BeSiCO (Amm2)

This crystal was built from BeSiCO (I212121; itself made from MgSiN2 by substitution) by rearranging the Be and Si atoms into a pattern of space group Amm2.

VASP relaxed the cell in PBEsol, with PBE PAW potentials (Be, C, O, Si), a 520 eV cutoff, Gaussian smearing of 0.02 eV. That geometry also served for the hybrid HSE06@PBE (GPAW).

Computing times, on virtual CPUs of a shared server
Method | k-points | One run
PBEsol (VASP) | 5×5×4 | not given
r2SCAN (VASP) | 5×5×4 | not given
HSE06@PBE (GPAW) | 3×3×2 | 2.3 min on 2 CPUs
One run is the wall time to compute the 16-atom cell from scratch, at fixed geometry with those k-points, plus any analysis of its bands, orbitals and charges, which differs between methods.

A machine-learned potential finds that this structure, once disturbed, distorts and gains at least 14 meV per atom. The HSE06@PBE k-mesh misses a band edge, which was reached by a step of 0.09 eV along the PBEsol bands. The formation energy's elemental references include diamond-cubic C.

Property | PBEsol | HSE06@PBE
Band gap (eV) | 0.61 | 1.78
Formation energy (eV/atom) | −0.998 | n/a
Volume per atom (Å³) | 9.16 | n/a
Harmonic-mean electron mass (m_e) | 0.291 | n/a

In PBEsol the gap is indirect; the valence edge is mainly C p.

At 0 K, the machine-learned potential MACE-MPA-0 finds it unstable, with imaginary vibration at the zone centre (down to 180i cm⁻¹). In PBEsol another ordering, of space group I212121, lies 81 meV/atom lower.

{"space_group": "Amm2 (No. 38)", "abc_angstrom": [6.1, 6.025, 7.972], "angles": [90, 90, 90], "sites": [["Be", "4c", 0.2138, 0, 0.4924], ["Si", "4c", 0.2304, 0, 0.9806], ["Be", "4d", 0, 0.2729, 0.2484], ["Si", "4e", 0.5, 0.2589, 0.2646], ["C", "8f", 0.2457, 0.2446, 0.3738], ["O", "2a", 0, 0, 0.6219], ["O", "2b", 0.5, 0, 0.132], ["O", "2a", 0, 0, 0.1143], ["O", "2b", 0.5, 0, 0.638]]}